Relaxed structures: Rb2ScAgCl6

A uniaxial stress strained Rb2ScAgCl6 along [110]. Positive strain is tensile. Indices refer to the conventional cell of the ordered crystal (P4/mmm). On the cubic axes of the simpler crystal in which Sc and Ag aren't told apart, [110] is of the type <100>. The atoms and the rest of the lattice relaxed, so that the only stress is the imposed one.

Rb2ScAgCl6 (P4/mmm), unstable to distortion according to a learned potential, relaxed in PBEsol (VASP):
{"group": "P4/mmm", "cell": {"a": 7.356, "c": 5.024}, "sites": [["Ag", "1a", 0, 0, 0], ["Cl", "1b", 0, 0, 0.5], ["Cl", "1d", 0.5, 0.5, 0.5], ["Cl", "4j", 0.2658, 0.2658, 0], ["Rb", "2e", 0, 0.5, 0.5], ["Sc", "1c", 0.5, 0.5, 0]]}

Rb2ScAgCl6 (P4/mmm), +1% uniaxial strain along [110], relaxed in PBEsol (VASP):
{"group": "Cmmm", "cell": {"a": 10.379, "b": 10.506, "c": 5.014}, "sites": [["Ag", "2b", 0, 0.5, 0], ["Cl", "2c", 0, 0.5, 0.5], ["Cl", "2d", 0, 0, 0.5], ["Cl", "4g", 0.2346, 0, 0], ["Cl", "4i", 0, 0.2326, 0], ["Rb", "4f", 0.25, 0.25, 0.5], ["Sc", "2a", 0, 0, 0]]}

Rb2ScAgCl6 (P4/mmm), +2% uniaxial strain along [110], relaxed in PBEsol (VASP):
{"group": "Cmmm", "cell": {"a": 10.357, "b": 10.611, "c": 5.005}, "sites": [["Ag", "2b", 0, 0.5, 0], ["Cl", "2c", 0, 0.5, 0.5], ["Cl", "2d", 0, 0, 0.5], ["Cl", "4g", 0.235, 0, 0], ["Cl", "4i", 0, 0.231, 0], ["Rb", "4f", 0.25, 0.25, 0.5], ["Sc", "2a", 0, 0, 0]]}

Rb2ScAgCl6 (P4/mmm), +3% uniaxial strain along [110], relaxed in PBEsol (VASP):
{"group": "Cmmm", "cell": {"a": 10.334, "b": 10.715, "c": 4.997}, "sites": [["Ag", "2b", 0, 0.5, 0], ["Cl", "2c", 0, 0.5, 0.5], ["Cl", "2d", 0, 0, 0.5], ["Cl", "4g", 0.2354, 0, 0], ["Cl", "4i", 0, 0.2294, 0], ["Rb", "4f", 0.25, 0.25, 0.5], ["Sc", "2a", 0, 0, 0]]}

Rb2ScAgCl6 (P4/mmm), +3% uniaxial strain along [110], other dimensions held, relaxed in PBEsol (VASP):
{"group": "Cmmm", "cell": {"a": 10.402, "b": 10.715, "c": 5.024}, "sites": [["Ag", "2b", 0, 0.5, 0], ["Cl", "2c", 0, 0.5, 0.5], ["Cl", "2d", 0, 0, 0.5], ["Cl", "4g", 0.2345, 0, 0], ["Cl", "4i", 0, 0.2293, 0], ["Rb", "4f", 0.25, 0.25, 0.5], ["Sc", "2a", 0, 0, 0]]}
